Crystal record: AgFeGeO4 (P6222)

The starting structure is that of LiAlSiO4 (P6222), with Al replaced by Fe, Li replaced by Ag, and Si replaced by Ge.

Method
VASP relaxed the atoms and the lattice in PBE+U, with PBE PAW potentials (O, Fe_pv, Ge_d, Ag), a 520 eV cutoff, Gaussian smearing of 0.05 eV, U = 5.3 eV on Fe d and 5×5×2 k-points along the computed cell's own vectors. r2SCAN was run once at that geometry, with no U, from the same starting spins. The spins are collinear and spin–orbit coupling is left out, so no moment has an orbital part. An atom's moment is the part within a sphere round it, so the atoms' moments needn't add up to the cell's. In a test, such moments on V to Ni lay typically 0.2 to 0.4 μB from measured ordered moments. In a test, a search of spin orders like the one below ended with antiparallel spins for three in four known antiferromagnets, and with parallel ones for seven in eight ferromagnets.

Computing times, on virtual CPUs of a shared Intel Xeon server
Method | k-points | Work | Runs | Total CPU time
PBE+U (VASP) | 5×5×2 | 1 cell of 21 atoms, relaxed | 5 | 1.9 h
r2SCAN (VASP) | 5×5×2 | 1 cell of 21 atoms, fixed geometry | 1 | 66 min
A total includes any relaxation, mostly from another method's geometry, and further runs for band edges, spin states, other properties or references, whose cells and meshes can differ.

A machine-learned potential finds that the relaxed structure, once disturbed, distorts and gains about 10 meV per atom or more. The PBE+U formation energy is against the pure elements, each relaxed by the same method but with no U on Fe. It includes the fitted corrections of Wang et al. (2021) that the Materials Project uses: −0.687 eV for each O and −2.256 eV for each Fe. In a test on known compounds, such values lay typically 0.05 eV per atom from measured enthalpies, and over 0.18 in one case of ten. It doesn't show whether the crystal is stable against other compounds.

Structure
The crystal is hexagonal (P6222). Its 21-atom cell in fractional coordinates:
a, b, c = 6.009, 6.009, 11.379 Å; α, β, γ = 90°, 90°, 120°
O 0.8054 0.5872 0.2495
O 0.4128 0.2182 0.9161
O 0.7818 0.1946 0.5828
O 0.1946 0.4128 0.2495
O 0.5872 0.7818 0.9161
O 0.2182 0.8054 0.5828
O 0.2182 0.4128 0.7505
O 0.1946 0.7818 0.0839
O 0.5872 0.8054 0.4172
O 0.7818 0.5872 0.7505
O 0.8054 0.2182 0.0839
O 0.4128 0.1946 0.4172
Fe 0.5 0 0
Fe 0 0.5 0.6667
Fe 0.5 0.5 0.3333
Ge 0.5 0 0.5
Ge 0 0.5 0.1667
Ge 0.5 0.5 0.8333
Ag 0 0 0.5
Ag 0 0 0.1667
Ag 0 0 0.8333

Spin moments in μB, in the same order of atoms:
PBE+U: −0.10 0.12 0.10 −0.10 0.12 0.10 0.12 0.10 −0.10 0.12 0.10 −0.10 4.25 4.25 −4.24 0.00 0.00 0.06 0.00 0.00 0.04
r2SCAN: −0.14 0.16 0.14 −0.14 0.16 0.14 0.16 0.14 −0.14 0.16 0.14 −0.14 4.05 4.05 −4.04 0.00 0.00 0.07 0.00 0.00 0.04

Results
Property | Method and value
Net spin moment of the 21-atom cell | PBE+U gives 5.00 μB, r2SCAN gives 5.01 μB
Formation energy | PBE+U gives −1.503 eV/atom
Volume | PBE+U gives 16.94 Å³ per atom

In PBE+U the state given has antiparallel spins that don't cancel, and a gap at the computed k-points. Its spins started with sizes of 5 μB on Fe. The crystal was first relaxed from a start with parallel spins, and one other pattern of signs was then tried at that geometry. That lay 13 meV per atom of Fe below the first state, so it was relaxed in its turn and is the one given. The first had parallel spins, with a net moment of 15.00 μB for this cell. An order that wasn't tried may lie lower. The relaxation kept the symmetry of the atoms and their starting spins. Any distortions of under 0.02 Å were then averaged out.